Trigonal Li2ZrMoO6 from first principles

The starting structure is that of LiTaO3 (R3c), with Ta replaced by equal parts of Zr and Mo in one ordered arrangement.

Quantum ESPRESSO relaxed the cell in PBE, with GBRV 1.5 ultrasoft PBE pseudopotentials, cutoffs of 40 Ry for the orbitals and 320 Ry for the density, and Gaussian smearing of 0.02 eV. A copy was also relaxed with the machine-learned potential PET-OMat-S.

Computing times, on virtual CPUs of a shared server
Method | k-points | One run
PBE (Quantum ESPRESSO) | 6×6×6 | 3.6 min on 1 CPU
PET-OMat-S | n/a | under 1 s on 1 CPU
One run is the wall time to compute the 10-atom cell from scratch, at fixed geometry with those k-points, plus any analysis of its bands, orbitals and charges, which differs between methods.

In PBE, the valence edge lies off the points of symmetry and was only roughly located, which at times puts the hole mass 10% or more off.

Band gap (eV): PBE gives 2.65
Formation energy (eV/atom): PBE gives −2.464
Volume per atom (Å³): PBE gives 11.05, PET-OMat-S gives 11.00
Bulk modulus (GPa): PET-OMat-S gives 103
Harmonic-mean hole mass (m_e): PBE gives 2.15

In PBE the gap is indirect; the valence edge is mainly O p; the conduction edge is mainly Mo d.

At 0 K, PET-OMat-S finds no imaginary vibration in a supercell of 80 atoms.

The crystal is trigonal (R3). Its primitive cell in extended XYZ format, in Å:
10
Lattice="2.6115 -4.6759 -1.5077 0 -4.6759 3.0154 -2.6115 -4.6759 -1.5077" pbc="T T T"
Li 0 -3.872 0
Li 0 -11.15 0
O 1.763 -7.989 0.227
O 0.64 -5.571 1.549
O 1.021 -5.571 -1.329
O -1.661 -5.571 -0.22
O -1.078 -7.989 1.413
O -0.685 -7.989 -1.64
Zr 0 -7.085 0
Mo 0 -0.006 0

Li has 6 O at 2.01 to 2.39 Å; Zr has 6 O at 1.99 to 2.26 Å; Mo has 6 O at 1.83 to 2.06 Å.